Relaxed structures: Ti4AuInC2

Films of Ti4AuInC2 with (11-20) faces were cut to different thicknesses. Each has the bulk's composition, and bare surfaces. The in-plane lattice was held at the bulk's, and all atoms relaxed.

Ti4AuInC2 (P-6m2), relaxed in PBEsol:
{"group": "P-6m2", "cell": {"a": 3.069, "c": 13.805}, "sites": [["Au", "1e", "2/3", "1/3", 0], ["C", "2h", "1/3", "2/3", 0.2445], ["In", "1b", 0, 0, 0.5], ["Ti", "2g", 0, 0, 0.1613], ["Ti", "2i", "2/3", "1/3", 0.3254]]}

The (11-20) surface of Ti4AuInC2 (P-6m2), 4.6 Å film, relaxed in r2SCAN:
24
Lattice="13.8836 0 0 0 5.3659 0 0 0 16.0692" pbc="T T F"
Au 0 2.619 6.272
In 6.942 1.095 6.445
Ti 2.158 0.723 6.589
Ti 11.726 0.723 6.589
C 3.238 4.428 6.558
C 10.645 4.428 6.558
Ti 4.438 2.806 6.676
Ti 9.445 2.806 6.676
C 3.244 1.766 8.035
C 10.64 1.766 8.035
Ti 2.08 3.551 8.035
Ti 11.803 3.551 8.035
In 6.942 3.834 8.035
Au 0 5.327 8.035
Ti 4.439 5.351 8.035
Ti 9.445 5.351 8.035
Ti 4.438 2.806 9.394
Ti 9.445 2.806 9.394
Ti 2.158 0.723 9.481
Ti 11.726 0.723 9.481
C 3.238 4.428 9.511
C 10.645 4.428 9.511
In 6.942 1.095 9.625
Au 0 2.619 9.797

The (11-20) surface of Ti4AuInC2 (P-6m2), 4.6 Å film, relaxed in PBEsol:
24
Lattice="13.8053 0 0 0 5.316 0 0 0 16.0692" pbc="T T F"
Au 0 2.625 6.381
In 6.903 1.056 6.455
Ti 2.161 0.734 6.605
Ti 11.644 0.734 6.605
C 3.251 4.393 6.565
C 10.554 4.393 6.565
Ti 4.426 2.768 6.673
Ti 9.38 2.768 6.673
C 3.257 1.745 8.035
C 10.548 1.745 8.035
Ti 2.093 3.514 8.035
Ti 11.713 3.514 8.035
In 6.903 3.76 8.035
Au 0 5.291 8.035
Ti 4.433 5.298 8.035
Ti 9.372 5.298 8.035
Ti 4.426 2.768 9.396
Ti 9.38 2.768 9.396
Ti 2.161 0.734 9.464
Ti 11.644 0.734 9.464
C 3.251 4.393 9.504
C 10.554 4.393 9.504
In 6.903 1.056 9.614
Au 0 2.625 9.688

The (11-20) surface of Ti4AuInC2 (P-6m2), 6.1 Å film, relaxed in r2SCAN:
32
Lattice="13.8836 0 0 0 5.3659 0 0 0 17.6038" pbc="T T F"
In 6.942 1.09 6.52
Au 0 2.574 6.494
Ti 2.185 0.694 6.577
Ti 11.698 0.694 6.577
Ti 4.465 2.815 6.612
Ti 9.419 2.815 6.612
C 3.334 4.453 6.561
C 10.55 4.453 6.561
C 3.303 1.776 7.941
C 10.581 1.776 7.941
In 6.942 3.757 7.918
Au 0 5.269 7.879
Ti 4.475 0.003 8.067
Ti 9.409 0.003 8.067
Ti 2.187 3.589 8.078
Ti 11.697 3.589 8.078
Ti 2.187 0.906 9.526
Ti 11.697 0.906 9.526
Ti 4.475 2.686 9.537
Ti 9.409 2.686 9.537
In 6.942 1.074 9.686
Au 0 2.586 9.724
C 3.303 4.459 9.663
C 10.581 4.459 9.663
Ti 4.465 0.132 10.992
Ti 9.419 0.132 10.992
C 3.334 1.77 11.042
C 10.55 1.77 11.042
Ti 2.185 3.377 11.027
Ti 11.698 3.377 11.027
In 6.942 3.773 11.084
Au 0 5.257 11.109

The (11-20) surface of Ti4AuInC2 (P-6m2), 6.1 Å film, relaxed in PBEsol:
32
Lattice="13.8053 0 0 0 5.316 0 0 0 17.6038" pbc="T T F"
In 6.903 1.056 6.532
Ti 2.214 0.71 6.591
Ti 11.591 0.71 6.591
Ti 4.463 2.779 6.609
Ti 9.343 2.779 6.609
C 3.353 4.42 6.576
C 10.452 4.42 6.576
Au 0 2.51 6.754
Au 0 5.212 7.842
In 6.903 3.696 7.925
C 3.324 1.768 7.956
C 10.481 1.768 7.956
Ti 4.479 0.007 8.074
Ti 9.326 0.007 8.074
Ti 2.209 3.57 8.088
Ti 11.597 3.57 8.088
Ti 2.209 0.912 9.516
Ti 11.597 0.912 9.516
Ti 4.479 2.665 9.53
Ti 9.326 2.665 9.53
C 3.324 4.426 9.648
C 10.481 4.426 9.648
In 6.903 1.038 9.678
Au 0 2.554 9.762
Au 0 5.168 10.849
Ti 4.463 0.121 10.995
Ti 9.343 0.121 10.995
C 3.353 1.762 11.027
C 10.452 1.762 11.027
Ti 2.214 3.368 11.013
Ti 11.591 3.368 11.013
In 6.903 3.714 11.072

The (11-20) surface of Ti4AuInC2 (P-6m2), 7.7 Å film, relaxed in r2SCAN:
40
Lattice="13.8836 0 0 0 5.3659 0 0 0 19.1384" pbc="T T F"
Au 0 2.706 6.278
In 6.942 1.065 6.484
Ti 4.433 2.846 6.597
Ti 9.45 2.846 6.597
C 3.241 4.46 6.568
C 10.643 4.46 6.568
Ti 2.051 0.723 6.668
Ti 11.833 0.723 6.668
C 3.323 1.775 7.934
C 10.561 1.775 7.934
In 6.942 3.718 7.907
Ti 4.462 5.356 8
Ti 9.422 5.356 8
Ti 2.152 3.551 8.077
Ti 11.732 3.551 8.077
Au 0 5.251 8.105
Ti 2.248 0.887 9.569
In 6.942 0.949 9.569
Ti 11.636 0.887 9.569
Au 0 2.523 9.569
Ti 4.487 2.679 9.569
Ti 9.396 2.679 9.569
C 3.361 4.451 9.569
C 10.522 4.451 9.569
Au 0 5.251 11.034
Ti 2.152 3.551 11.061
Ti 11.732 3.551 11.061
Ti 4.462 5.356 11.139
Ti 9.422 5.356 11.139
C 3.323 1.775 11.204
C 10.561 1.775 11.204
In 6.942 3.718 11.231
Ti 2.051 0.723 12.471
Ti 11.833 0.723 12.471
Ti 4.433 2.846 12.542
Ti 9.45 2.846 12.542
C 3.241 4.46 12.57
C 10.643 4.46 12.57
In 6.942 1.065 12.654
Au 0 2.706 12.861

The (11-20) surface of Ti4AuInC2 (P-6m2), 7.7 Å film, relaxed in PBEsol:
40
Lattice="13.8053 0 0 0 5.316 0 0 0 19.1384" pbc="T T F"
Au 0 2.736 6.412
In 6.903 1.027 6.502
Ti 4.413 2.799 6.604
Ti 9.392 2.799 6.604
C 3.244 4.423 6.585
C 10.561 4.423 6.585
Ti 2.056 0.735 6.698
Ti 11.75 0.735 6.698
In 6.903 3.656 7.917
C 3.323 1.758 7.967
C 10.482 1.758 7.967
Ti 4.453 5.304 8.005
Ti 9.352 5.304 8.005
Ti 2.158 3.52 8.081
Ti 11.647 3.52 8.081
Au 0 5.217 8.127
Ti 2.249 0.872 9.569
In 6.903 0.92 9.569
Ti 11.557 0.872 9.569
Au 0 2.508 9.569
Ti 4.477 2.65 9.569
Ti 9.328 2.65 9.569
C 3.363 4.408 9.569
C 10.443 4.408 9.569
Au 0 5.217 11.012
Ti 2.158 3.52 11.057
Ti 11.647 3.52 11.057
Ti 4.453 5.304 11.133
Ti 9.352 5.304 11.133
C 3.323 1.758 11.172
C 10.482 1.758 11.172
In 6.903 3.656 11.222
Ti 2.056 0.735 12.44
Ti 11.75 0.735 12.44
Ti 4.413 2.799 12.534
Ti 9.392 2.799 12.534
In 6.903 1.027 12.637
C 3.244 4.423 12.554
C 10.561 4.423 12.554
Au 0 2.736 12.726
